Relaxed structures: Zn3InGaO6

In Zn3InGaO6, every Ga atom was replaced by Al or Sc. Each began in the structure of Zn3InGaO6, and the atoms and the lattice relaxed within its symmetry.

Zn3InAlO6 (R3m), relaxed in PBE (VASP):
{"group": "R3m", "cell": {"a": 3.295, "c": 41.894}, "sites": [["Al", "3a", 0, 0, 0.8632], ["In", "3a", 0, 0, 0.9982], ["O", "3a", 0, 0, 0.0878], ["O", "3a", 0, 0, 0.1964], ["O", "3a", 0, 0, 0.3048], ["O", "3a", 0, 0, 0.6915], ["O", "3a", 0, 0, 0.8178], ["O", "3a", 0, 0, 0.9084], ["Zn", "3a", 0, 0, 0.1355], ["Zn", "3a", 0, 0, 0.2575], ["Zn", "3a", 0, 0, 0.739]]}

Zn3InScO6 (R3m), held on the lattice of Zn3InGaO6, relaxed in PBE (VASP):
{"group": "R3m", "cell": {"a": 3.339, "c": 42.059}, "sites": [["In", "3a", 0, 0, 0.0002], ["O", "3a", 0, 0, 0.0867], ["O", "3a", 0, 0, 0.1875], ["O", "3a", 0, 0, 0.3085], ["O", "3a", 0, 0, 0.6924], ["O", "3a", 0, 0, 0.804], ["O", "3a", 0, 0, 0.9152], ["Sc", "3a", 0, 0, 0.1368], ["Zn", "3a", 0, 0, 0.2618], ["Zn", "3a", 0, 0, 0.7386], ["Zn", "3a", 0, 0, 0.8683]]}
